YCu4Ag (F-43m)

This crystal was derived from YPd4Ag (F-43m) by replacing Pd by Cu.

We optimised the atoms and lattice with plane-wave r2SCAN in our DFT code, keeping the symmetry. For comparison we relaxed it with PBEsol (our DFT code).

Computing times, on virtual CPUs of a shared AMD EPYC server
Method | k-points | One run
r2SCAN (our DFT code) | 9×9×9 | 49 s on 1 CPU
PBEsol (our DFT code) | 9×9×9 | 26 s on 1 CPU
MS2 (VASP) | 9×9×9 | not given
HSE06 (our DFT code) | 7×7×7 | 61 s on 4 CPUs
One run is the wall time to compute the 6-atom cell from scratch, at fixed geometry with those k-points, plus any analysis of its bands, orbitals and charges, which differs between methods.

The plasma energy is the unscreened one, from the bands' slopes on the Fermi surface, which was sampled on a fine grid of its own, and not on the k-mesh. It is not the plasmon's energy, which is shifted by transitions between bands. Among metals that have been measured, Drude fits to optical data mostly come within 10% of such values for simple and noble metals. They are up to about 40% lower for transition metals and their compounds, and lower still for strongly correlated ones. The resistivity is only the part that phonons cause in a perfect, ordered crystal, by the Boltzmann equation with harmonic phonons and no thermal expansion. In tests, half of 74 compounds measured 1.1 to 2 times r2SCAN's value, or 1.2 to 2.1 times PBEsol's, in part from their defects. A quarter measured more, carbides often several times as much, and a few about a third less than was computed.

The crystal is cubic (F-43m). Its primitive cell in fractional coordinates:
a, b, c = 5.012, 5.012, 5.012 Å; α, β, γ = 60°, 60°, 60°
Y 0 0 0
Cu 0.3761 0.8716 0.3761
Cu 0.3761 0.3761 0.8716
Cu 0.3761 0.3761 0.3761
Cu 0.8716 0.3761 0.3761
Ag 0.75 0.75 0.75

At 0 K, r2SCAN finds no imaginary vibration in a supercell of 48 atoms.

Method | Formation energy (eV/atom) | Volume per atom (Å³) | Resistivity from phonons at 300 K (mean over directions), in μΩ cm | Drude plasma energy (mean over directions), in eV
r2SCAN | −0.226 | 14.84 | 28.0 | 3.49
PBEsol | −0.241 | 14.50 | 27.7 | 3.24

It has no band gap in r2SCAN, and the states at the Fermi level are mainly Y d, Cu s and Cu d. It has none in HSE06 either.